Crystal record: Cu2AuSn (F-43m)

Cu2AuSn was built from Cu2NiSn (F-43m; itself made from Cu3Sn by substitution) by replacing Ni by Au.

How was it computed?
We optimised the atoms and lattice with plane-wave PBEsol in GPAW, keeping the symmetry. For comparison we relaxed it with the machine-learned potential PET-OMat-S, r2SCAN (VASP) and PBE (VASP).

Computing times, on virtual CPUs of a shared server
Method | k-points | One run
PBEsol (GPAW) | 10×10×10 | 62 s on 2 CPUs
PBE (VASP) | 10×10×10 | not given
r2SCAN (VASP) | 10×10×10 | not given
PET-OMat-S | n/a | under 1 s on 1 CPU
One run is the wall time to compute the 4-atom cell from scratch, at fixed geometry with those k-points, plus any analysis of its bands, orbitals and charges, which differs between methods.

A machine-learned potential finds that this structure, once disturbed, distorts and gains at least 83 meV per atom. The density of states is a broadened average over interpolated bands, and can be 20% or more from the value at the Fermi level itself. The Fermi velocity is from interpolated bands, which at times puts it 10 to 20% too low.

Where are the atoms?
The crystal is cubic, F-43m (No. 216), with a = 6.313 Å. Its sites are Au 4d (1/4, 1/4, 3/4); Cu 4b (0, 0, 1/2), 4c (1/4, 1/4, 1/4); Sn 4a (0, 0, 0).

What is known of its stability?
At 0 K, local-orbital PBE in the program SIESTA finds it unstable against strain. In PBEsol it is unstable against its elements.

What does the calculation predict?
Property | Method and value
Formation energy (eV/atom) | PBEsol gives 0.029, PET-OMat-S gives 0.052, PBE gives 0.050
Volume per atom (Å³) | PBEsol gives 15.72, PET-OMat-S gives 16.52, r2SCAN gives 15.99, PBE gives 16.58
Density of states at E_F (states/eV per atom) | PBEsol gives 0.24, r2SCAN gives 0.22, PBE gives 0.25
Highest phonon at Γ (cm⁻¹) | PET-OMat-S gives 141
Mean Fermi velocity (10⁵ m/s) | PBEsol gives 11.0, r2SCAN gives 12.0, PBE gives 10.3

It has no band gap in PBEsol.